Ti4GaO2S (P-6m2)

This crystal was derived from Ti4GaC2S (P-6m2) by replacing C by O.

Structure relaxed by r2SCAN in our DFT code. Relaxed separately: PBEsol (our DFT code).

Computing times, on virtual CPUs of a shared AMD EPYC server
Method | k-points | One run
r2SCAN (our DFT code) | 13×13×3 | 42 s on 1 CPU
PBEsol (our DFT code) | 13×13×3 | 18 s on 1 CPU
r2SCAN+rVV10 (our DFT code) | 13×13×3 | 28 s on 1 CPU
TM (VASP) | 13×13×3 | not given
HSE06 (our DFT code) | 11×11×3 | 47 s on 4 CPUs
One run is the wall time to compute the 8-atom cell from scratch, at fixed geometry with those k-points, plus any analysis of its bands, orbitals and charges, which differs between methods.

The formation energy's elemental references include the S8 molecule. The resistivity is only the part that phonons cause in a perfect, ordered crystal, by the Boltzmann equation with harmonic phonons and no thermal expansion. In tests, half of 74 compounds measured 1.1 to 2 times r2SCAN's value, or 1.2 to 2.1 times PBEsol's, in part from their defects. A quarter measured more, carbides often several times as much, and a few about a third less than was computed. Oxides are less sure: in IrO₂, both functionals give only about a quarter of a clean crystal's value. With a mean free path under about 3 nm a real metal's resistivity begins to saturate. That is left out, and may be why PBEsol puts titanium's and vanadium's about 25% high. Vanadium's is 60% high in r2SCAN, which makes its coupling too strong. The mean over directions is the inverse of the mean conductivity, and is near a polycrystal's value.

Property | Method and value
Formation energy (eV/atom) | r2SCAN gives −1.757, PBEsol gives −1.745
Volume per atom (Å³) | r2SCAN gives 12.40, PBEsol gives 12.11
Resistivity from phonons at 300 K (mean over directions), in μΩ cm | PBEsol gives 145.2
Bulk modulus (GPa) | PBEsol gives 178

It has no band gap in r2SCAN, and the states at the Fermi level are mainly Ti d. It has none in HSE06 either.

At 0 K, r2SCAN finds no imaginary vibration in a supercell of 400 atoms, though the machine-learned potential MACE-MPA-0 finds it unstable, with imaginary vibration in a supercell of 32 atoms (down to 77i cm⁻¹).

{"space_group": "P-6m2 (No. 187)", "abc_angstrom": [2.985, 2.985, 12.852], "angles": [90, 90, 120], "sites": [["O", "2h", 0.3333, 0.6667, 0.2656], ["S", "1b", 0, 0, 0.5], ["Ti", "2i", 0.6667, 0.3333, 0.3692], ["Ti", "2g", 0, 0, 0.1648], ["Ga", "1e", 0.6667, 0.3333, 0]]}